Crystal record: Pb6Sn2Te3S5 (Cm)

Pb6Sn2Te3S5 was built from Pb3SnS4 (R-3m; itself made from PbS by substitution) by replacing 37.5% of the S by Te in an ordered pattern.

Method
The geometry is from r2SCAN (VASP, 450 eV cutoff) under symmetry constraints. Single-point runs followed with the hybrid HSE06 (VASP). Values from PBEsol (GPAW) follow a separate relaxation.

Computing times, on virtual CPUs of a shared Intel Xeon server
Method | k-points | One run
r2SCAN (VASP) | 6×4×6 | not given
PBEsol (GPAW) | 6×4×6 | 12 min on 8 CPUs
HSE06 (VASP) | 3×2×3 | not given
One run is the wall time to compute the 16-atom cell from scratch, at fixed geometry with those k-points, plus any analysis of its bands, orbitals and charges, which differs between methods.

Spin-orbit coupling is left out of the properties listed below, though the crystal holds Pb and Te. The formation energy's elemental references include the S8 molecule.

Structure
The crystal is monoclinic (Cm). Its primitive cell in POSCAR format:
Pb6Sn2Te3S5
1.0
-4.3516 0 0
0 -8.2848 -0.0244
2.1758 1.4319 13.4182
Te S Sn Pb
3 5 2 6
Direct
0.4495 0.8387 0.899
0.3122 0.4379 0.6245
0.1765 0.042 0.3529
0.9445 0.2621 0.8889
0.8126 0.932 0.6253
0.6804 0.6067 0.3609
0.0558 0.6239 0.1116
0.562 0.244 0.1241
0.0103 0.0597 0.0206
0.5023 0.4725 0.0045
0.3823 0.1223 0.7646
0.8738 0.6774 0.7475
0.2451 0.7508 0.4902
0.7557 0.1995 0.5113
0.1252 0.4034 0.2505
0.6117 0.8271 0.2235

Properties
Method | Band gap (eV) | Formation energy (eV/atom) | Volume per atom (Å³) | Harmonic-mean electron mass (m_e)
r2SCAN | 0.53 | −0.506 | 30.23 | 0.321
HSE06 | 0.70 | n/a | n/a | n/a
PBEsol | 0.00 | −0.412 | 28.40 | n/a

In r2SCAN the gap is indirect; the valence edge is mainly Te p and Pb s.

Stability
At 0 K, the machine-learned potential PET-MAD-S 1.6 finds a vibration that is very soft or unstable.